Crystal record: InPbI3 (Cmcm)

This crystal was built from TlGeI3 (Cmcm; itself made from TlPbI3 by substitution) by replacing Ge by Pb, then replacing Tl by In.

PBE: plane-wave DFT (our DFT code), gave the structure
PET-OMAD-S: machine-learned potential, relaxed for itself
AM05: plane-wave DFT (VASP), relaxed for itself

Computing times, on virtual CPUs of a shared Intel Xeon (Granite Rapids) server
Method | k-points | One run
PBE (our DFT code) | 5×5×2 | 2.3 min on 1 CPU
AM05 (VASP) | 5×5×2 | not given
PET-OMAD-S | n/a | under 1 s on 1 CPU
One run is the wall time to compute the 10-atom cell from scratch, at fixed geometry with those k-points, plus any analysis of its bands, orbitals and charges, which differs between methods.

Spin-orbit coupling is left out of the properties listed below, though the crystal holds I and Pb. The formation energy's elemental references include the I2 molecule.

Property | PBE | PET-OMAD-S | AM05
Band gap (eV) | 1.93 | n/a | 1.82
Formation energy (eV/atom) | −0.702 | −0.674 | −0.611
Volume per atom (Å³) | 42.98 | 39.11 | 40.83
Bulk modulus (GPa) | n/a | 19 | n/a
Harmonic-mean electron mass (m_e) | 0.369 | n/a | n/a

In PBE the gap is indirect; the valence edge is mainly I p and In s; the conduction edge is mainly Pb p and In p.

At 0 K, PBE finds almost no stiffness against one strain.

The crystal is orthorhombic (Cmcm). Its primitive cell in JSON:
{"lattice_angstrom": [[0.0, 2.341, -7.6905], [0.0, 2.341, 7.6905], [11.9372, 0.0, 0.0]], "species": ["Pb", "Pb", "I", "I", "I", "I", "I", "I", "In", "In"], "fractional": [[0.0, 0.0, 0.5], [0.0, 0.0, 0.0], [0.9145, 0.0855, 0.75], [0.0855, 0.9145, 0.25], [0.3594, 0.6406, 0.0603], [0.6406, 0.3594, 0.9397], [0.3594, 0.6406, 0.4397], [0.6406, 0.3594, 0.5603], [0.7502, 0.2498, 0.25], [0.2498, 0.7502, 0.75]]}